Relaxed structures: Cu2GeSSe2

In Cu2GeSSe2, every Cu atom was replaced by Li or Au. Each began in the structure of Cu2GeSSe2, and the atoms and the lattice relaxed within its symmetry.

Cu2GeSSe2 (Cmc21), relaxed in LDA (GPAW):
{"group": "Cmc2_1", "cell": {"a": 11.401, "b": 6.55, "c": 6.257}, "sites": [["Cu", "8b", 0.1559, 0.1746, 0.9997], ["Ge", "4a", 0, 0.3333, 0.5075], ["S", "4a", 0, 0.3321, 0.1291], ["Se", "8b", 0.1702, 0.1657, 0.6248]]}

Cu2GeSSe2 (Cmc21), relaxed in r2SCAN-L (VASP):
{"group": "Cmc2_1", "cell": {"a": 11.639, "b": 6.694, "c": 6.383}, "sites": [["Cu", "8b", 0.1539, 0.1732, 0.9991], ["Ge", "4a", 0, 0.3339, 0.5091], ["S", "4a", 0, 0.3365, 0.1326], ["Se", "8b", 0.1687, 0.169, 0.6229]]}

Cu2GeSSe2 (Cmc21), relaxed in HISS (our DFT code):
{"group": "Cmc2_1", "cell": {"a": 11.63, "b": 6.693, "c": 6.316}, "sites": [["Cu", "8b", 0.1539, 0.1725, 0.9995], ["Ge", "4a", 0, 0.3346, 0.5108], ["S", "4a", 0, 0.346, 0.1395], ["Se", "8b", 0.1652, 0.1733, 0.6183]]}

Li2GeSSe2 (Cmc21), relaxed in PBEsol (our DFT code):
{"group": "Cmc2_1", "cell": {"a": 12.316, "b": 7.011, "c": 6.187}, "sites": [["Ge", "4a", 0, 0.3415, 0.5078], ["Li", "8b", 0.1578, 0.158, 0.0143], ["S", "4a", 0, 0.3504, 0.1316], ["Se", "8b", 0.1588, 0.193, 0.6089]]}

Li2GeSSe2 (Cmc21), relaxed in LDA (GPAW):
{"group": "Cmc2_1", "cell": {"a": 12.143, "b": 6.919, "c": 6.14}, "sites": [["Ge", "4a", 0, 0.3414, 0.5069], ["Li", "8b", 0.158, 0.1571, 0.0136], ["S", "4a", 0, 0.3477, 0.13], ["Se", "8b", 0.16, 0.1926, 0.6108]]}

Li2GeSSe2 (Cmc21), relaxed in HISS (our DFT code):
{"group": "Cmc2_1", "cell": {"a": 12.357, "b": 7.024, "c": 6.194}, "sites": [["Ge", "4a", 0, 0.3426, 0.5087], ["Li", "8b", 0.1586, 0.1588, 0.0131], ["S", "4a", 0, 0.3551, 0.1368], ["Se", "8b", 0.1565, 0.1938, 0.607]]}

Au2GeSSe2 (Cmc21), relaxed in LDA (GPAW) (doubtful: it relaxed to a cell whose proportions differ from the given one's by over 8%):
{"group": "Cmc2_1", "cell": {"a": 11.767, "b": 8.149, "c": 5.921}, "sites": [["Au", "8b", 0.1292, 0.0049, 0.0841], ["Ge", "4a", 0, 0.371, 0.4406], ["S", "4a", 0, 0.37, 0.8217], ["Se", "8b", 0.1686, 0.232, 0.3419]]}

Au2GeSSe2 (Cmc21), relaxed in r2SCAN-L (VASP):
{"group": "Cmc2_1", "cell": {"a": 13.195, "b": 8.223, "c": 6.016}, "sites": [["Au", "8b", 0.1302, 0.0035, 0.09], ["Ge", "4a", 0, 0.3678, 0.433], ["S", "4a", 0, 0.376, 0.8103], ["Se", "8b", 0.1557, 0.2354, 0.3455]]}

Au2GeSSe2 (Cmc21), relaxed in HISS (our DFT code):
{"group": "Cmc2_1", "cell": {"a": 14.184, "b": 8.134, "c": 6.027}, "sites": [["Au", "8b", 0.1249, 0.0039, 0.9056], ["Ge", "4a", 0, 0.3645, 0.5737], ["S", "4a", 0, 0.3815, 0.2014], ["Se", "8b", 0.1439, 0.2325, 0.6497]]}
